Relaxed structures from a DFT study of interstitial Co in AlAs (F-43m)

They can include metastable forms and reference structures, such as a clean host or a free molecule. Learned potentials proposed many of the starting structures, and made any amorphous part.

A periodic cell (Al27As27Co, charge +3, atomic moments summing to 3.2 μB), relaxed in r2SCAN:
55
Lattice="-8.5181 0 8.5181 0 8.5181 8.5181 -8.5181 8.5181 0" pbc="T T T"
Al -0.086 0.073 0.068
Al -2.8 2.819 0.065
Al -5.695 5.7 0.126
Al -2.799 0.075 2.779
Al -0.079 2.806 2.784
Al -5.686 2.858 2.869
Al -8.51 5.685 2.876
Al -2.869 5.684 2.872
Al -5.695 8.515 2.874
As -4.277 4.267 4.277
As -7.105 7.102 4.279
As -9.948 9.941 4.298
Al -5.691 0.096 5.691
Al -8.513 2.856 5.695
Al -2.868 2.86 5.684
Al -11.26 5.701 5.688
Al -5.694 5.683 5.692
Al -0.117 5.706 5.691
Al -8.51 8.515 5.691
Al -2.87 8.519 5.7
Al -5.688 11.282 5.698
As -7.108 4.264 7.108
As -9.935 7.127 7.132
As -4.279 7.1 7.105
As -12.772 9.946 7.129
As -7.125 9.944 7.126
As -9.956 12.765 7.127
Al -5.698 2.858 8.515
Al -8.511 5.687 8.514
Al -2.869 5.698 8.514
Al -11.359 8.534 8.545
Al -5.686 8.52 8.511
Al -8.53 11.365 8.545
As -9.951 4.306 9.947
As -7.128 7.131 9.935
As -4.296 9.952 9.942
As -12.775 12.764 9.945
As -12.771 7.126 9.969
As -15.606 9.94 9.952
As -9.952 9.953 9.951
As -7.119 12.768 9.967
As -9.947 15.585 9.957
Al -5.692 5.707 11.265
Al -8.542 8.539 11.361
Al -11.36 11.363 11.373
As -9.966 7.128 12.773
As -12.778 9.942 12.779
As -7.123 9.945 12.775
As -15.628 12.774 12.794
As -9.936 12.767 12.782
As -12.768 15.606 12.79
Co -14.224 14.204 14.196
As -9.957 9.952 15.605
As -12.787 12.791 15.631
As -15.628 15.605 15.65

A periodic cell (Al27As27Co, charge +3, atomic moments summing to 1.9 μB), relaxed in r2SCAN:
55
Lattice="-8.5181 0 8.5181 0 8.5181 8.5181 -8.5181 8.5181 0" pbc="T T T"
Al -2.827 0.008 2.83
Al -5.679 2.855 2.842
Al -8.522 5.7 2.825
As -4.259 4.249 4.262
As -7.097 7.086 4.258
As -9.941 9.931 4.265
Al -5.69 0.008 5.693
Al -8.519 2.837 5.69
Al -2.839 2.854 5.681
Al -11.318 5.732 5.721
Al -5.676 5.691 5.677
Al -8.526 8.52 5.66
Al -5.751 11.308 5.753
As -7.095 4.25 7.096
As -9.918 7.099 7.122
As -4.256 7.086 7.097
As -12.773 9.932 7.096
As -7.129 9.882 7.133
As -9.936 12.768 7.101
Al -8.516 0.009 8.522
Al -11.347 2.837 8.521
Al -5.688 2.837 8.521
Al -14.213 5.7 8.518
Al -8.519 5.667 8.52
Al -2.822 5.7 8.523
Al -11.381 8.52 8.514
Al -5.655 8.521 8.527
Al -8.518 11.382 8.52
As -9.941 4.25 9.945
As -12.78 7.085 9.944
As -7.121 7.103 9.916
As -15.621 9.932 9.935
As -9.907 9.883 9.908
As -4.262 9.932 9.944
As -7.1 12.767 9.939
As -9.933 15.619 9.935
As -12.77 12.766 9.957
Al -5.72 5.735 11.318
Al -14.209 8.536 11.348
Al -11.287 11.309 11.287
Al -8.516 2.836 11.352
Al -11.359 5.691 11.364
Al -8.511 8.522 11.381
As -9.939 7.086 12.783
As -7.095 9.932 12.776
As -12.777 9.958 12.78
Co -12.781 12.735 12.778
As -15.597 12.766 12.787
As -9.957 12.764 12.771
As -12.777 15.599 12.779
Al -11.343 8.537 14.212
Al -17.031 14.219 14.217
As -9.931 9.93 15.626
As -12.785 12.763 15.601
As -15.62 15.619 15.624

A periodic cell (Al27As27Co, charge +1, atomic moments summing to 1.9 μB), relaxed in r2SCAN:
55
Lattice="-8.5181 0 8.5181 0 8.5181 8.5181 -8.5181 8.5181 0" pbc="T T T"
Al -2.853 5.66 2.837
Al -5.702 8.501 2.819
Al -8.524 11.33 2.82
As -4.271 4.245 4.25
As -7.108 7.082 4.251
As -9.948 9.929 4.254
Al -2.851 2.829 5.668
Al -11.316 5.718 5.725
Al -5.688 5.66 5.665
Al -8.526 8.503 5.653
Al -2.837 8.499 5.683
Al -5.734 11.292 5.722
Al -8.525 14.193 5.684
As -7.108 4.247 7.086
As -9.921 7.112 7.119
As -4.273 7.082 7.086
As -12.784 9.929 7.087
As -7.13 9.902 7.111
As -9.948 12.762 7.088
Al -5.702 2.812 8.508
Al -8.53 5.642 8.509
Al -2.836 5.676 8.508
Al -11.388 8.503 8.511
Al -5.67 8.505 8.507
Al -0.01 8.504 8.51
Al -2.836 11.328 8.515
Al -8.528 11.357 8.51
Al -5.702 14.193 8.511
As -9.949 4.247 9.935
As -12.786 7.081 9.934
As -7.141 7.116 9.896
As -15.629 9.92 9.925
As -9.929 9.902 9.907
As -4.273 9.927 9.934
As -12.789 12.768 9.945
As -7.109 12.763 9.932
As -9.945 15.609 9.924
Al -5.745 5.726 11.29
Al -2.834 8.505 11.337
Al -11.321 11.292 11.299
Al -8.533 14.193 11.336
Al -8.532 8.505 11.367
Al -5.689 11.346 11.352
As -9.948 7.082 12.768
As -12.787 9.941 12.769
As -7.108 9.927 12.767
As -15.604 12.767 12.769
Co -12.803 12.807 12.752
As -9.969 12.766 12.769
As -12.788 15.591 12.769
Al -5.702 8.504 14.203
Al -8.53 11.328 14.201
As -9.946 9.921 15.613
As -12.786 12.766 15.594
As -15.63 15.608 15.614

A periodic cell (Al27As27Co, charge -1), relaxed in r2SCAN:
55
Lattice="-8.5181 0 8.5181 0 8.5181 8.5181 -8.5181 8.5181 0" pbc="T T T"
Al -5.67 5.67 -0.002
Al -8.498 5.661 2.842
Al -2.828 5.664 2.836
Al -8.51 11.311 2.826
As -4.254 4.248 4.262
As -7.093 7.1 4.262
As -9.931 9.906 4.257
Al -5.677 5.675 5.684
Al 0.001 5.675 5.675
Al -8.511 8.512 5.706
Al -11.348 11.336 5.673
As -7.105 4.263 7.107
As -9.963 7.063 7.065
As -4.261 7.106 7.1
As -12.773 9.93 7.103
As -7.065 9.969 7.068
As -9.932 12.765 7.094
Al -8.527 5.697 8.531
Al -2.842 5.662 8.503
Al -11.343 8.498 8.505
Al -5.702 8.519 8.522
Al -8.504 11.343 8.507
Al -2.82 11.319 8.522
Al -14.181 11.366 8.516
As -9.927 4.233 9.94
As -12.767 7.094 9.939
As -15.591 9.92 9.926
As -9.926 9.922 9.93
As -4.247 9.907 9.942
As -12.765 12.777 9.935
As -7.089 12.762 9.935
As -9.909 15.585 9.912
As -7.064 7.065 9.967
Al -8.502 8.499 11.348
Al -11.35 11.353 11.349
Al -11.32 17 11.331
Al -14.174 8.513 11.367
Al -5.668 11.337 11.356
Al -14.152 14.152 11.424
As -15.703 12.784 12.741
As -9.939 7.101 12.776
As -7.103 9.935 12.779
As -12.779 9.95 12.775
As -9.938 12.781 12.763
As -12.773 15.696 12.76
Co -13.876 13.852 13.886
Al -11.37 8.522 14.179
Al -14.164 11.438 14.163
Al -8.52 11.371 14.183
Al -11.425 14.156 14.153
Al -14.192 17.033 14.193
As -9.926 9.926 15.597
As -15.601 15.608 15.605
As -12.741 12.774 15.702
Al -17.019 17.029 17.018

A periodic cell (Al27As27Co, charge -1, atomic moments summing to 1.6 μB), relaxed in r2SCAN:
55
Lattice="-8.5181 0 8.5181 0 8.5181 8.5181 -8.5181 8.5181 0" pbc="T T T"
Al -2.825 2.818 0.03
Al -5.686 5.692 0.019
As -7.121 7.118 4.241
As -9.919 9.909 4.249
As -4.263 4.26 4.254
Al -2.834 2.818 5.651
Al -5.698 5.687 5.652
Al -8.516 8.513 5.704
Al -11.281 5.724 5.798
Al -5.731 11.277 5.807
As -7.147 4.268 7.048
As -4.28 7.145 7.038
As -12.768 9.892 7.047
As -9.899 12.759 7.035
As -9.892 7.134 7.197
As -7.141 9.885 7.206
Al -5.705 2.804 8.381
Al -2.807 5.707 8.357
Al -8.466 5.668 8.576
Al -5.672 8.46 8.576
Al -11.351 8.567 8.568
Al -8.568 11.35 8.566
As -12.762 12.778 9.618
As -15.605 9.95 9.896
As -7.104 12.779 9.945
As -9.948 15.604 9.879
As -9.912 4.246 9.965
As -7.018 7.018 10.042
As -12.774 7.112 9.951
As -4.25 9.911 9.963
As -10.005 10.013 10.026
Al -8.518 8.517 11.326
Al -13.996 13.988 11.326
Al -8.535 14.205 11.339
Al -11.349 5.681 11.362
Al -14.202 8.535 11.354
Al -16.993 11.343 11.378
Al -5.685 11.344 11.361
Al -11.572 11.568 11.361
Al -11.345 16.984 11.364
As -9.928 7.11 12.768
As -7.107 9.927 12.773
As -12.822 9.987 12.777
As -15.567 12.744 12.815
As -9.974 12.827 12.765
As -12.74 15.566 12.801
Co -12.856 12.867 13.128
Al -11.376 8.55 14.143
Al -8.557 11.369 14.141
Al -17.007 14.186 14.158
Al -14.186 16.997 14.154
As -9.948 9.947 15.592
As -15.615 15.614 15.602
As -12.774 12.774 15.688
Al -8.52 8.521 17.009

A periodic cell (Al27As27Co, atomic moments summing to 1.1 μB), relaxed in r2SCAN:
55
Lattice="-8.5181 0 8.5181 0 8.5181 8.5181 -8.5181 8.5181 0" pbc="T T T"
Al -2.802 2.805 0.006
Al -5.682 5.682 0.047
Al -2.779 0.013 2.781
Al -5.669 2.833 2.838
Al -8.512 5.663 2.849
Al -2.834 5.668 2.839
Al -5.669 8.506 2.845
As -4.252 4.253 4.257
As -7.092 7.091 4.257
As -9.921 9.932 4.257
Al -5.674 0.034 5.678
Al -8.514 2.846 5.671
Al -5.673 5.67 5.677
Al -0.041 5.682 5.687
Al -8.513 8.499 5.685
Al -2.842 8.506 5.675
Al -11.35 11.351 5.672
As -7.093 4.256 7.097
As -9.953 7.071 7.079
As -4.255 7.091 7.098
As -12.765 9.946 7.107
As -7.082 9.927 7.084
As -9.945 12.766 7.111
Al -8.513 5.679 8.514
Al -11.346 8.504 8.507
Al -5.684 8.499 8.519
Al -8.501 11.34 8.505
Al -14.184 11.364 8.518
Al -11.364 14.182 8.518
As -9.931 4.255 9.933
As -12.764 7.105 9.945
As -15.594 9.924 9.925
As -9.921 9.924 9.922
As -4.256 9.932 9.926
As -12.772 12.775 9.949
As -7.106 12.765 9.948
As -9.91 15.596 9.915
As -7.081 7.073 9.957
Al -8.518 2.802 11.318
Al -11.344 11.342 11.345
Al -8.507 8.506 11.35
Al -14.158 14.179 11.403
As -9.942 7.105 12.77
As -12.757 9.918 12.76
As -7.104 9.945 12.771
As -15.703 12.754 12.802
As -9.942 12.772 12.77
As -12.752 15.726 12.756
Co -13.853 13.826 13.863
Al -14.157 11.333 14.154
Al -11.394 14.178 14.15
As -9.924 9.926 15.599
As -15.592 15.599 15.597
As -12.8 12.759 15.703
Al -17.017 17.029 17.019

A periodic cell (Al27As27Co, atomic moments summing to 2.3 μB), relaxed in r2SCAN:
55
Lattice="-8.5181 0 8.5181 0 8.5181 8.5181 -8.5181 8.5181 0" pbc="T T T"
Al -0.013 2.822 2.831
Al -2.85 5.668 2.83
Al -5.692 8.499 2.827
As -4.271 4.253 4.249
As -7.113 7.09 4.252
As -9.95 9.925 4.251
Al -2.853 2.826 5.667
Al -11.334 5.688 5.707
Al -5.692 5.668 5.669
Al -0.017 5.67 5.677
Al -8.532 8.507 5.664
Al -2.849 8.499 5.672
Al -5.72 11.304 5.705
As -7.112 4.249 7.091
As -9.932 7.1 7.104
As -4.276 7.091 7.091
As -12.786 9.924 7.09
As -7.132 9.908 7.112
As -9.952 12.766 7.086
Al -5.69 2.821 8.507
Al -8.528 5.652 8.511
Al -2.844 5.672 8.502
Al -11.372 8.506 8.507
Al -5.684 8.504 8.512
Al -0.011 8.508 8.509
Al -2.85 11.338 8.512
Al -8.53 11.35 8.508
Al -5.697 14.191 8.516
As -9.947 4.249 9.927
As -12.784 7.091 9.926
As -7.12 7.095 9.921
As -15.627 9.928 9.93
As -9.924 9.908 9.908
As -4.273 9.924 9.929
As -12.776 12.763 9.923
As -7.108 12.766 9.93
As -9.947 15.61 9.925
Al -5.717 5.685 11.32
Al -2.847 8.505 11.345
Al -11.336 11.304 11.314
Al -8.524 14.19 11.34
Al -8.526 8.503 11.357
Al -5.689 11.344 11.35
As -9.947 7.089 12.765
As -12.789 9.931 12.767
As -7.109 9.924 12.768
As -15.631 12.762 12.781
Co -12.785 12.778 12.77
As -9.947 12.765 12.757
As -12.785 15.606 12.772
Al -5.692 8.505 14.193
Al -8.527 11.339 14.189
As -9.951 9.927 15.606
As -12.798 12.765 15.612
As -15.631 15.609 15.611

A periodic cell (Al27As27Co, charge +2, atomic moments summing to 2.6 μB), relaxed in r2SCAN:
55
Lattice="-8.5181 0 8.5181 0 8.5181 8.5181 -8.5181 8.5181 0" pbc="T T T"
Al -0.075 0.078 0.057
Al -2.826 2.815 0.062
Al -5.691 5.697 0.113
Al -2.792 0.079 2.799
Al -0.057 2.819 2.784
Al -5.684 2.851 2.874
Al -8.51 5.689 2.866
Al -2.861 5.684 2.874
Al -5.694 8.515 2.872
As -4.272 4.267 4.28
As -7.104 7.104 4.28
As -9.932 9.958 4.287
Al -5.687 0.093 5.693
Al -8.523 2.858 5.698
Al -2.858 2.852 5.686
Al -11.286 5.695 5.696
Al -5.691 5.68 5.694
Al -0.091 5.685 5.698
Al -8.512 8.521 5.688
Al -2.867 8.512 5.698
Al -5.696 11.287 5.694
As -7.11 4.268 7.109
As -9.937 7.129 7.123
As -4.277 7.1 7.109
As -12.769 9.947 7.128
As -7.119 9.94 7.129
As -9.961 12.767 7.129
Al -5.697 2.849 8.514
Al -8.521 5.685 8.514
Al -2.87 5.683 8.521
Al -11.355 8.532 8.547
Al -5.69 8.509 8.52
Al -8.531 11.36 8.541
As -9.96 4.298 9.942
As -7.13 7.119 9.939
As -15.606 9.939 9.949
As -12.786 12.762 9.94
As -9.949 15.598 9.948
As -12.768 7.124 9.973
As -4.298 9.941 9.951
As -9.949 9.956 9.957
As -7.113 12.765 9.968
Al -5.681 5.698 11.284
Al -8.539 8.531 11.362
Al -11.366 11.364 11.369
As -9.954 7.12 12.783
As -12.777 9.942 12.783
As -7.127 9.949 12.781
As -15.634 12.763 12.783
As -9.939 12.779 12.778
As -12.774 15.624 12.763
Co -14.235 14.253 14.179
As -9.969 9.958 15.607
As -12.787 12.795 15.628
As -15.631 15.615 15.66

A periodic cell (Al27As27Co, atomic moments summing to 1.1 μB), relaxed in r2SCAN:
55
Lattice="-8.5181 0 8.5181 0 8.5181 8.5181 -8.5181 8.5181 0" pbc="T T T"
Al -8.521 8.521 0.013
Al -2.844 0.026 2.842
Al -5.681 2.852 2.832
Al -0.021 2.869 2.852
Al -8.511 5.717 2.856
As -7.028 7.134 4.187
As -4.267 4.276 4.255
As -9.93 9.939 4.273
Al -2.836 2.861 5.667
Al -11.335 5.733 5.693
Al -5.695 5.712 5.665
Co -8.597 5.996 5.656
Al -14.192 8.519 5.684
Al -8.533 8.475 5.684
Al -2.848 8.521 5.682
As -7.146 4.277 7.056
As -4.272 7.11 7.1
As -7.119 9.944 7.083
As -12.804 9.99 7.088
As -9.944 12.798 7.099
As -10.035 7.16 7.199
Al -11.366 2.86 8.52
Al -5.693 2.885 8.521
Al -14.194 5.698 8.527
Al -8.536 5.729 8.495
Al -2.839 5.703 8.518
Al -5.691 8.539 8.508
Al -8.514 11.38 8.512
Al -11.414 8.628 8.572
As -9.94 4.286 9.928
As -7.098 7.114 9.93
As -15.64 9.988 9.929
As -4.266 9.956 9.93
As -12.782 12.813 9.942
As -7.102 12.798 9.941
As -12.788 7.139 9.951
As -9.929 9.988 9.965
As -9.944 15.633 9.951
Al -14.171 8.621 11.333
Al -11.365 5.696 11.353
Al -5.685 5.706 11.366
Al -8.523 8.517 11.352
Al -11.359 11.405 11.369
As -9.946 7.113 12.777
As -7.084 9.927 12.763
As -12.763 9.988 12.8
As -15.622 12.803 12.781
As -9.895 12.782 12.824
As -12.77 15.635 12.778
Al -8.522 5.698 14.201
Al -8.516 11.289 14.199
Al -14.207 11.388 14.214
As -9.954 9.932 15.636
As -12.771 12.809 15.616
As -15.617 15.634 15.625

A periodic cell (Al27As27Co, atomic moments summing to 1.1 μB), relaxed in r2SCAN:
55
Lattice="-8.5181 0 8.5181 0 8.5181 8.5181 -8.5181 8.5181 0" pbc="T T T"
Al -2.828 5.647 2.837
Al -8.492 5.668 2.825
Al -8.513 11.355 2.844
As -4.289 4.217 4.207
As -7.071 7.087 4.247
As -9.934 9.876 4.208
Al -2.945 2.692 5.562
Al -5.665 5.649 5.662
Al -8.507 8.492 5.663
Al -5.687 11.348 5.662
Al -8.568 14.178 5.736
As -10.035 12.573 6.959
As -7.093 4.237 7.075
As -9.935 7.075 7.073
As -4.235 7.068 7.074
As -12.813 9.873 7.089
As -7.089 9.916 7.079
Co -8.764 13.879 8.311
Al -8.497 0.041 8.521
Al -14.152 5.669 8.523
Al -8.518 5.651 8.495
Al -11.342 8.492 8.504
Al -5.68 8.47 8.478
Al -8.54 11.322 8.485
Al -2.837 11.339 8.501
Al -14.175 11.359 8.504
Al -11.281 14.176 8.455
As -9.935 4.237 9.924
As -12.752 7.093 9.948
As -7.101 7.069 9.915
As -9.934 9.912 9.928
As -4.266 9.898 9.895
As -15.588 9.962 9.945
As -12.741 12.789 9.899
As -7.084 12.782 9.91
As -9.889 15.625 9.923
Al -8.532 8.472 11.338
Al -2.864 8.477 11.326
Al -11.352 11.346 11.327
Al -5.698 11.297 11.317
Al -14.204 14.156 11.33
Al -14.178 8.514 11.352
As -9.926 12.768 12.742
As -9.939 7.072 12.781
As -12.767 9.943 12.767
As -7.115 9.898 12.753
As -15.635 12.79 12.792
As -12.788 15.577 12.752
Al -11.354 8.506 14.179
Al -5.7 8.471 14.167
Al -8.516 11.342 14.17
Al -11.351 14.17 14.171
As -9.932 9.932 15.597
As -12.772 12.762 15.599
As -15.613 15.604 15.659

A periodic cell (Al27As27Co, charge -1), relaxed in r2SCAN:
55
Lattice="-8.5181 0 8.5181 0 8.5181 8.5181 -8.5181 8.5181 0" pbc="T T T"
Al -2.866 2.868 0.005
Al -2.867 0.024 2.841
Al -0.034 2.872 2.842
Al -2.89 5.696 2.872
Al -5.756 8.518 2.872
As -4.309 4.261 4.289
As -7.164 7.09 4.286
As -9.964 9.965 4.268
Al -5.692 0.052 5.68
Al -2.871 2.848 5.706
Al -11.349 5.711 5.677
Al -5.729 5.677 5.707
Al -8.555 8.537 5.703
Al -2.893 8.519 5.707
As -7.061 9.972 7.039
As -7.141 4.254 7.122
As -9.973 7.142 7.139
As -4.305 7.093 7.131
As -12.772 9.935 7.143
As -9.945 12.841 7.052
Al -8.415 11.487 8.401
Al -8.545 5.709 8.532
Al -2.865 5.668 8.531
Al -14.174 5.755 8.515
Al -5.721 8.535 8.529
Al -0.034 8.541 8.519
Al -14.206 11.364 8.535
Al -11.306 8.588 8.652
As -9.791 10.146 9.78
As -15.656 9.959 9.949
As -4.292 9.966 9.939
As -7.068 12.849 9.927
As -9.968 15.632 9.94
As -9.979 4.299 9.952
As -12.808 7.148 10.014
As -7.149 7.141 9.957
As -12.774 12.759 9.967
Co -11.111 8.752 11.122
Al -5.691 5.704 11.329
Al -8.654 8.587 11.298
Al -11.317 11.252 11.307
Al -5.724 11.368 11.368
Al -8.56 14.189 11.357
As -10.025 7.138 12.786
As -12.803 9.901 12.766
As -7.151 9.937 12.759
As -15.63 12.815 12.761
As -9.986 12.766 12.76
As -12.799 15.642 12.779
Al -14.164 11.393 14.145
Al -8.532 5.745 14.157
Al -8.55 11.367 14.183
As -9.976 9.96 15.618
As -12.784 12.82 15.609
As -15.633 15.661 15.61

A periodic cell (Al27As27Co, charge -1), relaxed in r2SCAN:
55
Lattice="-8.5181 0 8.5181 0 8.5181 8.5181 -8.5181 8.5181 0" pbc="T T T"
Al -2.821 2.831 0.012
Al -8.499 8.502 0.022
Al -5.676 5.651 0.068
Al -5.709 2.961 2.834
Al -8.433 5.648 2.858
Al -5.662 8.494 2.863
Co -5.96 5.48 2.96
As -4.173 4.294 4.244
As -7.112 7.189 4.281
As -9.941 9.936 4.254
Al -5.69 5.672 5.574
Al -8.505 2.841 5.68
Al -2.843 2.831 5.672
Al -8.553 8.507 5.692
Al -2.816 8.509 5.694
Al -5.661 11.34 5.7
As -7.071 4.274 7.071
As -9.949 7.083 7.115
As -4.261 7.082 7.072
As -12.77 9.933 7.099
As -7.103 9.911 7.09
As -9.938 12.768 7.087
Al -5.671 2.848 8.508
Al -8.484 5.671 8.507
Al -2.821 5.694 8.514
Al -11.381 8.492 8.534
Al -5.646 8.521 8.512
Al -8.558 11.298 8.486
As -7.176 12.742 9.824
As -9.89 4.249 9.934
As -7.075 7.102 9.934
As -15.58 9.93 9.941
As -9.949 9.91 9.946
As -12.757 12.776 9.935
As -12.758 7.075 9.987
As -4.273 9.977 9.954
As -9.911 15.601 9.962
Al -2.839 8.523 11.335
Al -11.278 5.681 11.368
Al -8.478 8.531 11.366
Al -17.004 11.337 11.367
Al -11.339 11.359 11.371
Al -14.177 14.193 11.359
As -9.881 7.112 12.798
As -12.751 9.935 12.79
As -7.071 9.97 12.769
As -15.588 12.769 12.788
As -9.918 12.785 12.781
As -12.766 15.622 12.781
Al -5.682 8.523 14.191
Al -16.998 14.188 14.223
Al -11.357 14.178 14.2
As -9.912 9.931 15.631
As -12.767 12.774 15.642
As -15.579 15.615 15.643

A periodic cell (Al64As64Co, charge +1, atomic moments summing to 1.9 μB), relaxed in r2SCAN:
129
Lattice="-11.3574 0 11.3574 0 11.3574 11.3574 -11.3574 11.3574 0" pbc="T T T"
Al -0.004 0.003 0.006
Al -2.833 2.831 0.006
Al -5.665 5.666 -0.001
Al -8.529 8.529 0.001
Al -2.834 0.003 2.835
Al -5.677 2.84 2.842
Al -0.005 2.832 2.835
Al -8.517 5.679 2.849
Al -2.84 5.675 2.843
Al -11.356 8.516 2.842
Al -5.68 8.514 2.85
Al -8.519 11.353 2.843
As -4.259 4.258 4.261
As -7.098 7.097 4.264
As -9.938 9.936 4.26
As -12.777 12.776 4.262
Al -8.516 2.847 5.681
Al -2.839 2.84 5.679
Al -11.35 5.679 5.681
Al -5.678 5.677 5.679
Al -14.198 8.529 5.668
Al -8.518 8.516 5.679
Al -2.848 8.514 5.682
Al -5.68 11.346 5.681
Al -11.355 11.353 5.678
Al -8.53 14.195 5.667
As -7.098 4.263 7.099
As -9.934 7.097 7.099
As -4.263 7.097 7.099
As -12.778 9.932 7.102
As -7.098 9.932 7.099
As -15.622 12.776 7.101
As -9.931 12.776 7.101
As -12.774 15.624 7.101
Al -11.356 2.84 8.52
Al -5.68 2.846 8.517
Al -8.518 5.677 8.518
Al -2.846 5.679 8.517
Al -11.349 8.514 8.516
Al -5.678 8.516 8.519
Al -8.516 11.346 8.517
Al -14.186 11.368 8.51
Al -2.841 11.353 8.52
Al -11.366 14.186 8.509
Al -5.667 14.196 8.531
Al -16.981 8.571 8.575
Al -8.567 16.982 8.571
As -9.937 4.258 9.937
As -12.778 7.1 9.932
As -7.098 7.097 9.933
As -9.941 9.939 9.94
As -4.258 9.936 9.938
As -18.453 12.776 9.932
As -12.776 12.778 9.938
As -7.101 12.777 9.931
As -15.614 15.614 9.94
As -12.773 18.453 9.93
As -15.586 9.966 9.969
As -9.962 15.589 9.964
Al -5.679 5.679 11.349
Al -8.516 8.515 11.348
Al -8.519 2.84 11.356
Al -11.356 5.675 11.355
Al -14.186 8.506 11.369
Al -2.84 8.516 11.356
Al -17.045 11.368 11.369
Al -11.357 11.356 11.357
Al -5.677 11.353 11.355
Al -14.197 14.196 11.358
Al -8.507 14.187 11.367
Al -11.366 17.043 11.367
As -12.777 4.261 12.778
As -15.622 7.1 12.778
As -9.932 7.101 12.776
As -18.452 9.932 12.778
As -12.778 9.938 12.776
As -7.102 9.931 12.777
As -21.292 12.776 12.778
As -15.617 12.778 12.778
As -9.937 12.779 12.775
As -4.262 12.776 12.778
As -18.453 15.624 12.778
As -12.777 15.617 12.777
As -7.1 15.623 12.777
As -15.624 18.454 12.779
As -9.931 18.452 12.777
As -12.777 21.291 12.777
Al -8.531 5.666 14.198
Al -11.369 8.507 14.184
Al -5.668 8.53 14.199
Al -14.198 11.356 14.198
Al -8.508 11.369 14.184
Al -17.046 14.186 14.187
Al -11.357 14.196 14.197
Al -14.188 17.043 14.187
As -12.776 7.101 15.623
As -15.613 9.939 15.615
As -9.97 9.969 15.583
As -18.452 12.776 15.624
As -12.779 12.779 15.617
As -7.101 12.777 15.623
As -21.299 15.611 15.612
As -15.592 15.589 15.591
As -9.94 15.614 15.616
As -18.457 18.456 15.637
As -12.78 18.452 15.623
As -15.612 21.299 15.613
Al -8.575 8.577 16.977
Al -11.369 11.369 17.045
Al -5.667 11.355 17.024
Al -14.188 14.186 17.046
Al -22.711 17.024 17.024
Al -16.985 16.982 16.985
Co -18.467 18.489 18.443
As -12.776 9.932 18.453
As -15.623 12.777 18.454
As -9.932 12.777 18.454
As -18.457 15.635 18.455
As -12.78 15.623 18.454
As -21.271 18.457 18.455
As -15.639 18.457 18.456
As -18.455 21.275 18.456
Al -14.2 17.024 19.889
Al -22.71 19.887 19.886
Al -19.887 22.712 19.887
As -12.777 12.776 21.293
As -15.611 15.611 21.301
As -18.456 18.457 21.276
As -21.298 21.299 21.3

A periodic cell (Al64As64Co, charge -1), relaxed in r2SCAN:
129
Lattice="-11.3574 0 11.3574 0 11.3574 11.3574 -11.3574 11.3574 0" pbc="T T T"
As -4.255 4.254 4.253
As -7.098 7.095 4.255
As -9.938 9.939 4.256
As -12.777 12.777 4.257
Al -5.675 5.672 5.673
Al -8.517 8.515 5.674
Al -11.357 11.355 5.681
Al -14.198 14.192 5.683
Al -11.35 17.005 5.658
As -7.096 4.253 7.094
As -9.937 7.093 7.094
As -4.257 7.095 7.096
As -12.779 9.937 7.097
As -7.097 9.937 7.095
As -15.616 12.767 7.091
As -9.937 12.78 7.096
As -12.775 15.609 7.094
Al -8.519 0.005 8.515
Al -8.517 5.672 8.515
Al -11.36 8.514 8.515
Al -5.676 8.514 8.516
Al -0.004 8.515 8.514
Al -14.214 11.34 8.526
Al -8.518 11.359 8.516
Al -17.036 14.183 8.514
Al -11.341 14.211 8.528
Al -14.189 17.033 8.515
As -9.94 4.258 9.936
As -12.783 7.098 9.934
As -7.096 7.093 9.936
As -15.654 9.909 9.904
As -9.937 9.934 9.934
As -4.259 9.94 9.935
As -18.457 12.779 9.944
As -12.773 12.771 9.928
As -7.099 12.781 9.934
As -15.611 15.607 9.931
As -9.91 15.656 9.906
As -12.78 18.455 9.942
Al -14.218 8.526 11.34
Al -17.032 11.341 11.342
Al -8.531 14.213 11.339
Al -11.345 17.031 11.342
Al -5.659 17.006 11.349
Al -11.359 5.683 11.355
Al -8.517 8.514 11.358
Al -11.36 11.354 11.358
Al -5.684 11.356 11.354
Al -19.871 14.195 11.357
Al -14.19 14.186 11.355
Al -2.837 14.193 11.354
Al -17.029 17.026 11.353
Al -14.197 19.869 11.354
Al -8.516 19.871 11.356
As -12.779 4.262 12.776
As -15.617 7.091 12.77
As -9.938 7.098 12.779
As -18.458 9.945 12.777
As -12.776 9.928 12.773
As -7.1 9.937 12.777
As -21.295 12.775 12.772
As -15.616 12.767 12.768
As -9.931 12.773 12.771
As -4.261 12.777 12.774
As -18.453 15.614 12.773
As -12.769 15.614 12.767
As -7.097 15.609 12.772
As -15.615 18.452 12.771
As -9.945 18.456 12.776
As -12.775 21.293 12.771
Al -11.357 2.835 14.19
Al -14.198 5.685 14.197
Al -17.038 8.514 14.185
Al -11.344 8.525 14.215
Al -8.528 11.341 14.212
Al -19.87 11.358 14.194
Al -14.192 11.352 14.189
Al -2.835 11.354 14.19
Al -17.029 14.191 14.191
Al -11.357 14.187 14.188
Al -5.686 14.192 14.197
Al -19.862 17.042 14.196
Al -14.192 17.027 14.189
Al -8.518 17.034 14.186
Al -17.042 19.861 14.192
Al -11.357 19.869 14.193
As -12.771 7.09 15.616
As -15.613 9.93 15.61
As -9.909 9.91 15.65
As -18.453 12.775 15.613
As -12.772 12.769 15.613
As -7.093 12.766 15.616
As -21.28 15.603 15.602
As -15.614 15.615 15.61
As -9.933 15.608 15.609
As -18.45 18.454 15.612
As -12.774 18.452 15.612
As -15.603 21.278 15.6
Al -14.188 8.513 17.036
Al -11.345 11.341 17.029
Al -17.031 11.353 17.028
Al -19.862 14.197 17.041
Al -14.195 14.192 17.027
Al -8.516 14.183 17.034
Al -17.042 17.039 17.038
Al -11.355 17.027 17.027
Al -14.195 19.861 17.039
Al -17.014 22.697 17.014
Al -19.836 19.832 17.107
As -15.618 12.777 18.45
As -12.777 15.615 18.449
As -21.388 18.454 18.428
As -15.616 18.456 18.446
As -18.453 21.382 18.442
As -12.782 9.946 18.455
As -9.947 12.78 18.453
As -18.457 15.616 18.451
Co -19.551 19.526 19.556
Al -19.837 17.115 19.835
Al -17.112 19.832 19.833
Al -14.198 11.36 19.867
Al -17.045 14.199 19.859
Al -11.361 14.195 19.868
Al -14.201 17.043 19.858
As -12.776 12.775 21.293
As -15.605 15.604 21.277
As -21.289 21.291 21.285
As -18.432 18.448 21.386
Al -22.709 22.708 22.706
